Relaxed structures: Ta2SiGe

One point defect at a time was put into Ta2SiGe: Ge vacancy; Ta-on-Ge antisite; Ta vacancy (next to 4 Ge, 2 Si and 6 Ta). The perfect cell has 32 atoms. Its lattice was held, and the atoms relaxed.

A neutral Ge vacancy in Ta2SiGe (Pmm2), 32-atom cell, relaxed in r2SCAN:
{"group": "Imm2", "cell": {"a": 8.036, "b": 12.997, "c": 10.0}, "sites": [["Ge", "2a", 0, 0, 0.546], ["Ge", "2b", 0, 0.5, 0.0707], ["Ge", "2b", 0, 0.5, 0.5775], ["Ge", "4d", 0, 0.2391, 0.0561], ["Ge", "4d", 0, 0.246, 0.5596], ["Si", "4d", 0, 0.1262, 0.8237], ["Si", "4d", 0, 0.1302, 0.3133], ["Si", "4d", 0, 0.379, 0.8015], ["Si", "4d", 0, 0.3808, 0.31], ["Ta", "4c", 0.2319, 0, 0.2399], ["Ta", "4c", 0.2385, 0, 0.7421], ["Ta", "8e", 0.2414, 0.3745, 0.9856], ["Ta", "8e", 0.2467, 0.3782, 0.4889], ["Ta", "8e", 0.2499, 0.2519, 0.2411]]}

A neutral Ge vacancy in Ta2SiGe (Pmm2), 32-atom cell, relaxed in PBEsol:
{"group": "Imm2", "cell": {"a": 8.095, "b": 12.696, "c": 10.005}, "sites": [["Ge", "2a", 0, 0, 0.0644], ["Ge", "2a", 0, 0, 0.558], ["Ge", "2b", 0, 0.5, 0.0613], ["Ge", "4d", 0, 0.2487, 0.0623], ["Ge", "4d", 0, 0.2532, 0.5618], ["Si", "4d", 0, 0.1221, 0.3088], ["Si", "4d", 0, 0.1257, 0.8185], ["Si", "4d", 0, 0.3747, 0.8071], ["Si", "4d", 0, 0.3815, 0.319], ["Ta", "4c", 0.2413, 0.5, 0.7355], ["Ta", "4c", 0.2462, 0, 0.7398], ["Ta", "8e", 0.2444, 0.3771, 0.4887], ["Ta", "8e", 0.2472, 0.2519, 0.2414], ["Ta", "8e", 0.2498, 0.3745, 0.9848]]}

A neutral Ta-on-Ge antisite in Ta2SiGe (Pmm2), 32-atom cell, relaxed in r2SCAN:
{"group": "Imm2", "cell": {"a": 8.036, "b": 12.997, "c": 10.0}, "sites": [["Ge", "2a", 0, 0, 0.5487], ["Ge", "2b", 0, 0.5, 0.0808], ["Ge", "2b", 0, 0.5, 0.5816], ["Ge", "4d", 0, 0.2312, 0.0607], ["Ge", "4d", 0, 0.2336, 0.5616], ["Si", "4d", 0, 0.1282, 0.316], ["Si", "4d", 0, 0.1375, 0.8256], ["Si", "4d", 0, 0.3735, 0.7991], ["Si", "4d", 0, 0.3878, 0.2984], ["Ta", "2a", 0, 0, 0.0217], ["Ta", "4c", 0.2217, 0, 0.7507], ["Ta", "4c", 0.2406, 0, 0.2442], ["Ta", "8e", 0.2258, 0.3725, 0.489], ["Ta", "8e", 0.2342, 0.3756, 0.9871], ["Ta", "8e", 0.2467, 0.2524, 0.2405]]}

A neutral Ta-on-Ge antisite in Ta2SiGe (Pmm2), 32-atom cell, relaxed in PBEsol:
{"group": "Imm2", "cell": {"a": 8.095, "b": 12.696, "c": 10.005}, "sites": [["Ge", "2a", 0, 0, 0.0733], ["Ge", "2a", 0, 0, 0.5777], ["Ge", "2b", 0, 0.5, 0.0545], ["Ge", "4d", 0, 0.2638, 0.5626], ["Ge", "4d", 0, 0.2642, 0.0657], ["Si", "4d", 0, 0.1138, 0.8026], ["Si", "4d", 0, 0.1264, 0.3057], ["Si", "4d", 0, 0.3629, 0.3251], ["Si", "4d", 0, 0.3756, 0.8116], ["Ta", "2b", 0, 0.5, 0.525], ["Ta", "4c", 0.2266, 0.5, 0.2494], ["Ta", "4c", 0.2487, 0.5, 0.7395], ["Ta", "8e", 0.2303, 0.1285, 0.9875], ["Ta", "8e", 0.2399, 0.1236, 0.4864], ["Ta", "8e", 0.247, 0.2482, 0.7404]]}

A neutral Ta vacancy (next to 4 Ge, 2 Si and 6 Ta) in Ta2SiGe (Pmm2), 32-atom cell, relaxed in r2SCAN:
{"group": "Imm2", "cell": {"a": 8.036, "b": 12.997, "c": 10.0}, "sites": [["Ge", "8e", 0.2383, 0.1139, 0.8028], ["Ge", "8e", 0.2476, 0.1263, 0.3112], ["Si", "4c", 0.2474, 0, 0.5694], ["Si", "4c", 0.2484, 0, 0.0559], ["Si", "8e", 0.2491, 0.2488, 0.5646], ["Ta", "2a", 0, 0, 0.2384], ["Ta", "2b", 0, 0.5, 0.2368], ["Ta", "2b", 0, 0.5, 0.7361], ["Ta", "4d", 0, 0.1206, 0.4957], ["Ta", "4d", 0, 0.1261, 0.9926], ["Ta", "4d", 0, 0.2487, 0.7423], ["Ta", "4d", 0, 0.2531, 0.2393], ["Ta", "4d", 0, 0.3736, 0.489], ["Ta", "4d", 0, 0.376, 0.9909]]}

A neutral Ta vacancy (next to 4 Ge, 2 Si and 6 Ta) in Ta2SiGe (Pmm2), 32-atom cell, relaxed in PBEsol:
{"group": "Imm2", "cell": {"a": 8.095, "b": 12.696, "c": 10.005}, "sites": [["Ge", "8e", 0.2394, 0.3858, 0.8048], ["Ge", "8e", 0.2479, 0.373, 0.3131], ["Si", "4c", 0.249, 0.5, 0.5692], ["Si", "4c", 0.2495, 0.5, 0.0595], ["Si", "8e", 0.2499, 0.2506, 0.5649], ["Ta", "2a", 0, 0, 0.2356], ["Ta", "2a", 0, 0, 0.7355], ["Ta", "2b", 0, 0.5, 0.2393], ["Ta", "4d", 0, 0.1249, 0.9884], ["Ta", "4d", 0, 0.1266, 0.4883], ["Ta", "4d", 0, 0.2472, 0.2379], ["Ta", "4d", 0, 0.2516, 0.7392], ["Ta", "4d", 0, 0.3759, 0.9897], ["Ta", "4d", 0, 0.3798, 0.495]]}
